Trigonal Fe2Co3PtNi2 from first principles

Fe2Co3PtNi2 was modelled from FeCo2Ni (R3m; itself made from Fe by substitution) by replacing 25% of the Co by Pt in an ordered pattern. Its cell repeats the parent's along one axis only, so it is a superlattice, whose gap and energy can be far from those of a well-mixed alloy.

How was it computed?
We optimised the atoms and lattice with plane-wave PBE in VASP, keeping the symmetry. For comparison we relaxed it with the machine-learned potential PET-OMat-S.

Computing times, on virtual CPUs of a shared server
Method | k-points | One run
PBE (VASP) | 9×9×9 | 3.4 min on 6 CPUs
PET-OMat-S | n/a | under 1 s on 1 CPU
One run is the wall time to compute the 8-atom cell from scratch, at fixed geometry with those k-points, plus any analysis of its bands, orbitals and charges, which differs between methods.

The density of states is a broadened average over interpolated bands, and can be 20% or more from the value at the Fermi level itself. The spins were started parallel, and another order may lie lower.

Where are the atoms?
The crystal is trigonal (R3m). Its primitive cell in POSCAR format:
Fe2Co3PtNi2
1.0
-1.2893 2.2331 0
1.2893 2.2331 0
1.2893 0.7444 -16.5912
Fe Pt Co Ni
2 1 3 2
Direct
0.8762 0.2477 0.6285
0.3714 0.2572 0.1142
0.7502 0.4995 0.2507
0.2508 0.4984 0.7524
0.6233 0.7534 0.8699
0.1287 0.7426 0.3861
0.9974 0.0051 0.9923
0.502 0.996 0.5059

What does the calculation predict?
Property | Method and value
Formation energy (eV/atom) | PBE gives 0.036, PET-OMat-S gives 0.029
Spin moment per atom (μB) | PBE gives 1.49
Volume per atom (Å³) | PBE gives 11.94, PET-OMat-S gives 11.67
Bulk modulus (GPa) | PET-OMat-S gives 178
Density of states within 0.4 eV of E_F (states/eV per atom) | PBE gives 1.10

It has no band gap in PBE, and the states at the Fermi level are mainly Co d, Ni d and Fe d.

What is known of its stability?
At 0 K, PET-OMat-S finds no imaginary vibration at the zone centre. In PBE it is unstable against its elements.